Na2BaP2 (I4/mmm)

This crystal was built from Li2BaP2 (I4/mmm) by replacing Li by Na.

Structure relaxed by HSE06 in the program VASP. Relaxed separately: r2SCAN (VASP), the machine-learned potential PET-OMAD-S and revTPSS (VASP).

Computing times, on virtual CPUs of a shared Intel Xeon server
Method | k-points | One run
HSE06 (VASP) | 5×5×5 | 5.2 min on 8 CPUs
r2SCAN (VASP) | 6×6×6 | 93 s on 1 CPU
revTPSS (VASP) | 6×6×6 | 2.3 min on 1 CPU
SCAN+rVV10 (VASP) | 6×6×6 | 2.3 min on 1 CPU
MN15 (VASP) | 3×3×3 | 2.2 min on 1 CPU
PET-OMAD-S | n/a | under 1 s on 1 CPU
One run is the wall time to compute the 5-atom cell from scratch, at fixed geometry with those k-points, plus any analysis of its bands, orbitals and charges, which differs between methods. Semilocal runs correct the energies, forces and stresses of HSE06 (VASP) for a coarse k-mesh, and a single run's time leaves them out.

The formation energy's elemental references include orthorhombic P.

The crystal is tetragonal, I4/mmm (No. 139), with a = 4.575 Å, c = 11.776 Å. Its sites are Na 4d (0, 1/2, 1/4); P 4e (0, 0, 0.4039); Ba 2a (0, 0, 0).

Band gap (eV): HSE06 gives 0.69, r2SCAN gives 0.45, revTPSS gives 0.08
Formation energy (eV/atom): HSE06 gives −0.693, r2SCAN gives −0.780, PET-OMAD-S gives −0.633, revTPSS gives −0.685
Volume per atom (Å³): HSE06 gives 24.65, r2SCAN gives 24.67, PET-OMAD-S gives 24.33, revTPSS gives 24.81
Bulk modulus (GPa): PET-OMAD-S gives 34
Harmonic-mean electron mass (m_e): r2SCAN gives 0.416
Harmonic-mean hole mass (m_e): r2SCAN gives 0.51
Shear modulus (GPa): PET-OMAD-S gives 25
Debye temperature from elasticity (K): PET-OMAD-S gives 308
Highest TO phonon at Γ (cm⁻¹): PET-OMAD-S gives 407

MN15 typically makes a semiconductor's gap 1.1 eV too wide. The hybrid MN15 in the program VASP disagrees on the band gap, giving 1.93 eV.

At 0 K, PBEsol in the program Quantum ESPRESSO finds no imaginary vibration at the zone centre.